Relaxed structures: In2Ga2SSe3

In In2Ga2SSe3, one Ga atom in 8 (site 2 of 2) was replaced by Zn, Ge or Cd. All runs used one cell of 32 atoms, in which the atoms and the lattice relaxed.

In2Ga2SSe3 (P3m1), relaxed in PBE+D3(BJ):
{"group": "P3m1", "cell": {"a": 3.856, "c": 16.367}, "sites": [["Ga", "1a", 0, 0, 0.3339], ["Ga", "1c", "2/3", "1/3", 0.6686], ["In", "1a", 0, 0, 0.1739], ["In", "1c", "2/3", "1/3", 0.829], ["S", "1a", 0, 0, 0.9022], ["Se", "1a", 0, 0, 0.5987], ["Se", "1c", "2/3", "1/3", 0.0897], ["Se", "1c", "2/3", "1/3", 0.4041]]}

Zn substituting for Ga (site 2 of 2) in In2Ga2SSe3 (P3m1), 1 in 8, spin-polarized, relaxed in PBE+D3(BJ):
{"group": "P3m1", "cell": {"a": 7.75, "c": 16.045}, "sites": [["Ga", "1b", "1/3", "2/3", 0.3338], ["Ga", "3d", 0.3336, 0.1668, 0.334], ["Ga", "3d", 0.5031, 0.0061, 0.6638], ["In", "1a", 0, 0, 0.8206], ["In", "1b", "1/3", "2/3", 0.1697], ["In", "3d", 0.3337, 0.1668, 0.1702], ["In", "3d", 0.5018, 0.0035, 0.8273], ["S", "1a", 0, 0, 0.097], ["S", "3d", 0.5001, 0.0003, 0.0964], ["Se", "1a", 0, 0, 0.404], ["Se", "1b", "1/3", "2/3", 0.5982], ["Se", "1b", "1/3", "2/3", 0.9099], ["Se", "3d", 0.0003, 0.5001, 0.4042], ["Se", "3d", 0.3296, 0.1648, 0.9117], ["Se", "3d", 0.3359, 0.1679, 0.5951], ["Zn", "1a", 0, 0, 0.6583]]}

Ge substituting for Ga (site 2 of 2) in In2Ga2SSe3 (P3m1), 1 in 8, spin-polarized, relaxed in PBE+D3(BJ):
{"group": "P3m1", "cell": {"a": 7.748, "c": 16.304}, "sites": [["Ga", "1b", "1/3", "2/3", 0.3315], ["Ga", "3d", 0.0009, 0.5004, 0.6668], ["Ga", "3d", 0.3336, 0.1668, 0.332], ["Ge", "1a", 0, 0, 0.6593], ["In", "1a", 0, 0, 0.8287], ["In", "1b", "1/3", "2/3", 0.1703], ["In", "3d", 0.3334, 0.1667, 0.1707], ["In", "3d", 0.5002, 0.0004, 0.8272], ["S", "1a", 0, 0, 0.0979], ["S", "3d", 0.5002, 0.0005, 0.0976], ["Se", "1a", 0, 0, 0.4015], ["Se", "1b", "1/3", "2/3", 0.5961], ["Se", "1b", "1/3", "2/3", 0.9107], ["Se", "3d", 0.0004, 0.5002, 0.4016], ["Se", "3d", 0.3349, 0.1675, 0.9118], ["Se", "3d", 0.345, 0.1725, 0.5936]]}

Cd substituting for Ga (site 2 of 2) in In2Ga2SSe3 (P3m1), 1 in 8, spin-polarized, relaxed in PBE+D3(BJ):
{"group": "P3m1", "cell": {"a": 7.785, "c": 16.099}, "sites": [["Cd", "1a", 0, 0, 0.6667], ["Ga", "1b", "1/3", "2/3", 0.3331], ["Ga", "3d", 0.3334, 0.1667, 0.3335], ["Ga", "3d", 0.5052, 0.0105, 0.6619], ["In", "1a", 0, 0, 0.8352], ["In", "1b", "1/3", "2/3", 0.1696], ["In", "3d", 0.3338, 0.1669, 0.1701], ["In", "3d", 0.5028, 0.0056, 0.8255], ["S", "1a", 0, 0, 0.0979], ["S", "3d", 0.5, 0.0001, 0.0972], ["Se", "1a", 0, 0, 0.4028], ["Se", "1b", "1/3", "2/3", 0.6], ["Se", "1b", "1/3", "2/3", 0.906], ["Se", "3d", 0.0006, 0.5003, 0.4028], ["Se", "3d", 0.3397, 0.1699, 0.9148], ["Se", "3d", 0.346, 0.173, 0.5906]]}
